Relaxed structures: Ca3Ni4Si4

One point defect at a time was put into Ca3Ni4Si4: Si vacancy; Ni-on-Si antisite. The perfect cell has 33 atoms. Its lattice was held, and the atoms relaxed.

A neutral Si vacancy in Ca3Ni4Si4 (I-43m), 33-atom cell, relaxed in r2SCAN:
32
Lattice="0 7.1505 0 7.1505 0 0 3.5753 -3.5753 -10.7258" pbc="T T T"
Ca 6.976 0.175 -10.704
Ni 9.804 -2.654 -9.704
Ni 4.555 2.596 -9.74
Si 4.878 -2.267 -9.337
Si 9.418 2.273 -9.337
Si 8.457 -1.307 -8.609
Si 5.795 1.355 -8.372
Ni 6.243 -0.998 -8.132
Ni 8.148 0.908 -8.132
Ca 3.576 -0.268 -7.257
Ca 7.418 3.574 -7.257
Ca 3.901 3.25 -6.846
Ni 8.094 -0.944 -6.276
Ni 6.311 0.839 -6.266
Si 5.844 -1.371 -5.817
Si 8.521 1.307 -5.817
Si 2.211 4.94 -4.94
Ni 2.334 2.725 -4.431
Ni 4.425 4.817 -4.431
Ca 3.9 0.335 -3.853
Ca 6.816 3.251 -3.853
Ca 7.379 -0.228 -3.568
Ni 2.571 4.58 -2.656
Ni 4.39 2.76 -2.321
Si 2.15 2.246 -2.224
Si 4.905 5.001 -2.224
Si 5.82 1.331 -1.417
Si 1.341 5.809 -1.239
Ni 0.887 0.951 -0.898
Ni 6.199 6.264 -0.898
Ca 3.575 0.143 -0.071
Ca 7.007 3.575 -0.071

A neutral Si vacancy in Ca3Ni4Si4 (I-43m), 33-atom cell, relaxed in PBEsol:
32
Lattice="0 7.1111 0 7.1111 0 0 3.5555 -3.5555 -10.6666" pbc="T T T"
Ca 6.948 0.163 -10.648
Ni 9.748 -2.637 -9.665
Ni 4.526 2.585 -9.686
Si 4.854 -2.25 -9.28
Si 9.361 2.257 -9.28
Si 8.412 -1.301 -8.562
Si 5.765 1.346 -8.329
Ni 6.206 -0.984 -8.075
Ni 8.096 0.905 -8.075
Ca 3.556 -0.26 -7.217
Ca 7.371 3.555 -7.217
Ca 3.883 3.229 -6.816
Ni 8.048 -0.937 -6.24
Ni 6.264 0.847 -6.204
Si 5.805 -1.374 -5.776
Si 8.485 1.306 -5.776
Si 2.19 4.922 -4.912
Ni 2.383 2.716 -4.402
Ni 4.395 4.728 -4.402
Ca 3.885 0.321 -3.84
Ca 6.79 3.226 -3.84
Ca 7.335 -0.224 -3.545
Ni 2.552 4.559 -2.64
Ni 4.355 2.756 -2.367
Si 2.126 2.234 -2.207
Si 4.877 4.985 -2.207
Si 5.775 1.337 -1.414
Si 1.333 5.778 -1.235
Ni 0.877 0.951 -0.892
Ni 6.16 6.234 -0.892
Ca 3.553 0.134 -0.068
Ca 6.977 3.558 -0.068

A neutral Ni-on-Si antisite in Ca3Ni4Si4 (I-43m), 33-atom cell, relaxed in r2SCAN:
33
Lattice="0 7.1505 0 7.1505 0 0 3.5753 -3.5753 -10.7258" pbc="T T T"
Ca 7.099 0.051 -10.716
Ni 9.791 -2.64 -9.752
Ni 4.545 2.606 -9.769
Si 4.894 -2.254 -9.376
Si 9.405 2.257 -9.376
Si 8.494 -1.344 -8.515
Si 5.82 1.331 -8.46
Ni 6.232 -0.998 -8.124
Ni 8.149 0.919 -8.124
Ca 3.598 -0.068 -7.163
Ca 7.219 3.553 -7.163
Ca 3.682 3.468 -7.038
Ni 6.312 0.838 -6.297
Ni 8.122 -0.972 -6.224
Si 5.824 -1.364 -5.806
Si 8.514 1.326 -5.806
Ni 4.972 2.178 -4.983
Si 2.224 4.927 -4.901
Ni 2.527 2.681 -4.462
Ni 4.47 4.624 -4.462
Ca 3.674 0.134 -3.662
Ca 7.017 3.476 -3.662
Ca 7.193 -0.042 -3.582
Ni 2.595 4.555 -2.638
Ni 4.437 2.713 -2.528
Si 2.184 2.259 -2.226
Si 4.892 4.966 -2.226
Si 5.789 1.361 -1.358
Si 1.325 5.826 -1.311
Ni 0.912 0.966 -0.939
Ni 6.185 6.239 -0.939
Ca 3.57 0.051 -0.012
Ca 7.099 3.581 -0.012

A neutral Ni-on-Si antisite in Ca3Ni4Si4 (I-43m), 33-atom cell, relaxed in PBEsol:
33
Lattice="0 7.1111 0 7.1111 0 0 3.5555 -3.5555 -10.6666" pbc="T T T"
Ca 7.068 0.043 -10.658
Ni 9.74 -2.629 -9.71
Ni 4.515 2.596 -9.72
Si 4.872 -2.239 -9.319
Si 9.35 2.239 -9.319
Si 8.456 -1.345 -8.47
Si 5.787 1.324 -8.424
Ni 6.202 -0.989 -8.074
Ni 8.1 0.909 -8.074
Ca 3.582 -0.058 -7.118
Ca 7.169 3.529 -7.118
Ca 3.655 3.456 -7.001
Ni 6.281 0.83 -6.264
Ni 8.075 -0.964 -6.195
Si 5.787 -1.363 -5.769
Si 8.474 1.324 -5.769
Ni 4.947 2.164 -4.957
Si 2.205 4.907 -4.875
Ni 2.531 2.671 -4.435
Ni 4.44 4.58 -4.435
Ca 7.145 -0.034 -3.565
Ca 3.648 0.132 -3.638
Ca 6.979 3.463 -3.638
Ni 2.584 4.527 -2.625
Ni 4.409 2.702 -2.533
Si 2.165 2.245 -2.208
Si 4.866 4.946 -2.208
Si 5.75 1.361 -1.353
Si 1.32 5.792 -1.312
Ni 0.904 0.956 -0.931
Ni 6.155 6.208 -0.931
Ca 3.55 0.046 -0.01
Ca 7.065 3.562 -0.01
